Relaxed structures: SrAuP

The outermost plane of Au on both faces of a (100) film of SrAuP was replaced by Cu, Ag or Hg. The film has 24 atoms in its cell. They relaxed, at the in-plane lattice that an earlier step gave it.

A (100) film of SrAuP, about 8 Å thick (on the ordered crystal's own axes), relaxed in PBEsol:
24
Lattice="14.7817 0 0 0 4.2713 0 0 0 19.4069" pbc="T T F"
Sr 11.517 0 6.438
P 2.34 0 6.457
Au 1.213 2.136 6.488
P 13.573 2.136 6.626
Sr 7.111 2.136 6.716
Au 4.642 0 6.758
P 9.927 2.136 8.261
Au 8.747 0 8.388
Sr 0.069 0 8.632
P 6.206 0 8.586
Sr 3.539 2.136 8.73
Au 12.379 2.136 8.741
Au 4.988 0 10.666
Sr 10.93 0 10.677
Sr 7.46 2.136 10.775
P 13.597 2.136 10.821
Au 1.357 2.136 11.019
P 2.536 0 11.146
Au 12.033 2.136 12.649
Sr 14.502 0 12.691
P 6.182 0 12.781
Au 8.604 0 12.919
P 9.731 2.136 12.95
Sr 4.126 2.136 12.969

A (100) film of SrAuP, about 8 Å thick (on the ordered crystal's own axes), relaxed in r2SCAN:
24
Lattice="14.7817 0 0 0 4.2713 0 0 0 19.4069" pbc="T T F"
P 2.352 0 6.363
Sr 11.477 0 6.368
Au 1.201 2.136 6.416
P 13.545 2.136 6.59
Au 4.656 0 6.69
Sr 7.148 2.136 6.655
P 9.92 2.136 8.309
Au 8.741 0 8.446
Sr 0.076 0 8.584
P 6.195 0 8.561
Sr 3.562 2.136 8.677
Au 12.39 2.136 8.739
Au 4.999 0 10.668
Sr 10.953 0 10.73
Sr 7.467 2.136 10.823
P 13.586 2.136 10.846
Au 1.35 2.136 10.961
P 2.529 0 11.098
Au 12.046 2.136 12.717
P 6.154 0 12.817
Sr 14.539 0 12.752
Au 8.592 0 12.99
Sr 4.086 2.136 13.039
P 9.743 2.136 13.044

A (100) film of SrAuP, about 8 Å thick (on the ordered crystal's own axes), with Cu for the outermost Au, relaxed in PBEsol:
24
Lattice="14.7817 0 0 0 4.2713 0 0 0 19.5269" pbc="T T F"
Sr 11.67 0 6.505
P 2.207 0 6.648
Cu 1.251 2.136 6.626
Au 4.533 0 6.832
Sr 7.04 2.136 6.763
P 13.736 2.136 6.784
P 9.942 2.136 8.221
Au 8.756 0 8.367
P 6.175 0 8.603
Sr 0.079 0 8.761
Sr 3.491 2.136 8.817
Au 12.383 2.136 8.815
Au 4.992 0 10.712
Sr 10.882 0 10.709
Sr 7.47 2.136 10.766
P 13.566 2.136 10.923
Au 1.365 2.136 11.16
P 2.551 0 11.306
P 6.345 0 12.743
Au 11.924 2.136 12.695
Sr 14.431 0 12.764
Cu 8.642 0 12.9
P 9.598 2.136 12.879
Sr 4.279 2.136 13.022

A (100) film of SrAuP, about 8 Å thick (on the ordered crystal's own axes), with Cu for the outermost Au, relaxed in r2SCAN:
24
Lattice="14.7817 0 0 0 4.2713 0 0 0 19.5269" pbc="T T F"
Sr 11.648 0 6.435
P 2.213 0 6.577
Cu 1.247 2.136 6.551
Sr 7.062 2.136 6.714
P 13.715 2.136 6.744
Au 4.544 0 6.768
P 9.935 2.136 8.234
Au 8.755 0 8.403
P 6.163 0 8.586
Sr 0.081 0 8.722
Sr 3.511 2.136 8.775
Au 12.389 2.136 8.809
Au 4.998 0 10.718
Sr 10.902 0 10.752
Sr 7.472 2.136 10.805
P 13.554 2.136 10.941
Au 1.364 2.136 11.124
P 2.544 0 11.293
P 6.324 0 12.783
Sr 14.453 0 12.813
Au 11.935 2.136 12.759
P 9.604 2.136 12.949
Cu 8.638 0 12.976
Sr 4.257 2.136 13.092

A (100) film of SrAuP, about 8 Å thick (on the ordered crystal's own axes), with Ag for the outermost Au, relaxed in PBEsol:
24
Lattice="14.7817 0 0 0 4.2713 0 0 0 19.5269" pbc="T T F"
Ag 1.211 2.136 6.392
Sr 11.497 0 6.504
P 2.381 0 6.583
P 13.536 2.136 6.675
Au 4.687 0 6.826
Sr 7.125 2.136 6.821
P 9.914 2.136 8.348
Au 8.745 0 8.517
Sr 0.061 0 8.604
P 6.215 0 8.679
Sr 3.531 2.136 8.754
Au 12.36 2.136 8.801
Au 4.969 0 10.726
Sr 10.922 0 10.773
P 13.606 2.136 10.848
Sr 7.451 2.136 10.923
Au 1.354 2.136 11.01
P 2.524 0 11.178
Sr 14.516 0 12.705
Au 12.078 2.136 12.701
P 6.145 0 12.851
P 9.772 2.136 12.944
Sr 4.106 2.136 13.023
Ag 8.602 0 13.135

A (100) film of SrAuP, about 8 Å thick (on the ordered crystal's own axes), with Ag for the outermost Au, relaxed in r2SCAN:
24
Lattice="14.7817 0 0 0 4.2713 0 0 0 19.5269" pbc="T T F"
Ag 1.199 2.136 6.292
Sr 11.458 0 6.433
P 2.402 0 6.508
P 13.502 2.136 6.632
Au 4.709 0 6.767
Sr 7.156 2.136 6.771
P 9.907 2.136 8.38
Sr 0.061 0 8.547
Au 8.741 0 8.566
P 6.207 0 8.663
Sr 3.554 2.136 8.709
Au 12.368 2.136 8.796
Au 4.977 0 10.731
Sr 10.945 0 10.818
P 13.598 2.136 10.863
Au 1.35 2.136 10.961
Sr 7.452 2.136 10.98
P 2.516 0 11.147
Sr 14.547 0 12.756
Au 12.1 2.136 12.76
P 6.111 0 12.895
P 9.793 2.136 13.019
Sr 4.067 2.136 13.094
Ag 8.589 0 13.235

A (100) film of SrAuP, about 8 Å thick (on the ordered crystal's own axes), with Hg for the outermost Au, relaxed in PBEsol:
24
Lattice="14.7817 0 0 0 4.2713 0 0 0 19.5269" pbc="T T F"
Hg 1.143 2.136 6.328
P 2.439 0 6.442
Sr 11.417 0 6.556
P 13.446 2.136 6.675
Au 4.737 0 6.802
Sr 7.231 2.136 6.752
P 9.924 2.136 8.43
Au 8.742 0 8.542
P 6.249 0 8.635
Sr 0.012 0 8.682
Sr 3.577 2.136 8.747
Au 12.347 2.136 8.859
Au 4.956 0 10.668
Sr 10.968 0 10.78
Sr 7.402 2.136 10.845
P 13.64 2.136 10.892
Au 1.351 2.136 10.985
P 2.533 0 11.096
Au 12.128 2.136 12.725
Sr 14.622 0 12.775
P 6.055 0 12.851
Sr 4.026 2.136 12.971
P 9.83 2.136 13.084
Hg 8.534 0 13.199

A (100) film of SrAuP, about 8 Å thick (on the ordered crystal's own axes), with Hg for the outermost Au, relaxed in r2SCAN:
24
Lattice="14.7817 0 0 0 4.2713 0 0 0 19.5269" pbc="T T F"
Hg 1.121 2.136 6.237
P 2.433 0 6.4
Sr 11.37 0 6.474
P 13.42 2.136 6.635
Au 4.747 0 6.733
Sr 7.273 2.136 6.665
P 9.923 2.136 8.482
P 6.24 0 8.604
Au 8.739 0 8.57
Sr 0.026 0 8.66
Sr 3.602 2.136 8.704
Au 12.37 2.136 8.851
Au 4.979 0 10.676
Sr 10.993 0 10.823
Sr 7.417 2.136 10.867
P 13.631 2.136 10.923
P 2.532 0 11.045
Au 1.348 2.136 10.957
Au 12.138 2.136 12.793
P 6.029 0 12.892
Sr 14.664 0 12.862
Sr 3.979 2.136 13.053
P 9.824 2.136 13.127
Hg 8.512 0 13.29
